Relaxed structures: Cd2AsCl

Superlattices of Cd2AsCl and Cd2PCl were built with (10-10) interfaces. Each has n planes of As and then n of P, and n was varied. Indices refer to the conventional cell of the ordered crystal (P3m1). Each stands free: its atoms and lattice relaxed, so the two kinds of layer share one in-plane lattice. The two pure crystals are given unstrained, in the same structure.

Cd4AsPCl2 (Pm), 2 + 2 superlattice, relaxed in PBEsol (VASP):
{"group": "Pm", "cell": {"a": 6.804, "b": 4.331, "c": 15.197, "beta": 90.06}, "sites": [["As", "1a", 0.0893, 0, 0.5013], ["As", "1b", 0.0891, 0.5, 0.2437], ["Cd", "1a", 0.0605, 0, 0.3334], ["Cd", "1a", 0.068, 0, 0.8334], ["Cd", "1a", 0.4614, 0, 0.9988], ["Cd", "1a", 0.4622, 0, 0.5023], ["Cd", "1b", 0.0642, 0.5, 0.5921], ["Cd", "1b", 0.0647, 0.5, 0.0745], ["Cd", "1b", 0.4616, 0.5, 0.7511], ["Cd", "1b", 0.4618, 0.5, 0.2506], ["Cl", "1a", 0.6245, 0, 0.3352], ["Cl", "1a", 0.6284, 0, 0.8329], ["Cl", "1b", 0.6266, 0.5, 0.0784], ["Cl", "1b", 0.6269, 0.5, 0.5889], ["P", "1a", 0.1018, 0, 0.9963], ["P", "1b", 0.1021, 0.5, 0.7537]]}
